Computed properties of Mn2AlGa2 (Cmmm)

This crystal was built from Mn2AlB2 (Cmmm) by replacing B by Ga.

How was it computed?
Structure relaxed by PBE in the program Quantum ESPRESSO. Also run on that structure: r2SCAN (VASP). Relaxed separately: the machine-learned potential MACE-MPA-0.

Computing times, on virtual CPUs of a shared server
Method | k-points | One run
PBE (Quantum ESPRESSO) | 12×11×11 | 2.8 min on 16 CPUs
r2SCAN (VASP) | 12×11×11 | not given
MACE-MPA-0 | n/a | under 1 s on 1 CPU
One run is the wall time to compute the 5-atom cell from scratch, at fixed geometry with those k-points, plus any analysis of its bands, orbitals and charges, which differs between methods.

The cell's proportions changed by 35% as it relaxed. A machine-learned potential finds that this structure, once disturbed, distorts and gains at least 34 meV per atom. The density of states is a broadened average over interpolated bands, and can be 20% or more from the value at the Fermi level itself. The formation energy's elemental references include antiferromagnetic fcc Mn. Bulk Mn2AlGa2 was computed with parallel spins. At its relaxed geometry under PBE, one antiparallel start ends about 240 meV per magnetic atom higher, and no other order was tried.

Where are the atoms?
The crystal is orthorhombic (Cmmm). Its primitive cell in POSCAR format:
Mn2AlGa2
1.0
0 -2.7434 0
-3.7995 0 0
-1.8998 0 -6.8645
Ga Al Mn
2 1 2
Direct
0 0.1889 0.6222
0 0.8111 0.3778
0 0 0
0.5 0.5975 0.8049
0.5 0.4025 0.1951

What does the calculation predict?
Property | PBE | MACE-MPA-0 | r2SCAN
Formation energy (eV/atom) | −0.060 | −0.127 | n/a
Spin moment per atom (μB) | 1.03 | n/a | 1.27
Volume per atom (Å³) | 14.31 | 14.21 | n/a
Bulk modulus (GPa) | n/a | 101 | n/a
Density of states at E_F (states/eV per atom) | 0.61 | n/a | 0.48

It has no band gap in PBE, and the states at the Fermi level are mainly Mn d.

What is known of its stability?
At 0 K, MACE-MPA-0 finds no imaginary vibration in a supercell of 40 atoms.